Relaxed structures: CaPbTi2O6

In CaPbTi2O6, a fraction x of the Ti atoms was replaced by Hf. Every composition used one cell of 10 atoms with 2 of these sites, and the atoms and the lattice relaxed.

CaPbTi2O6 (Pmm2), relaxed in PBEsol (GPAW) (doubtful):
{"group": "Pmm2", "cell": {"a": 3.758, "b": 7.596, "c": 4.423}, "sites": [["Ca", "1a", 0, 0, 0.8522], ["O", "1c", 0.5, 0, 0.5204], ["O", "1d", 0.5, 0.5, 0.5094], ["O", "2g", 0, 0.2477, 0.5188], ["O", "2h", 0.5, 0.2222, 0.0132], ["Pb", "1b", 0, 0.5, 0.8542], ["Ti", "2h", 0.5, 0.2427, 0.4096]]}
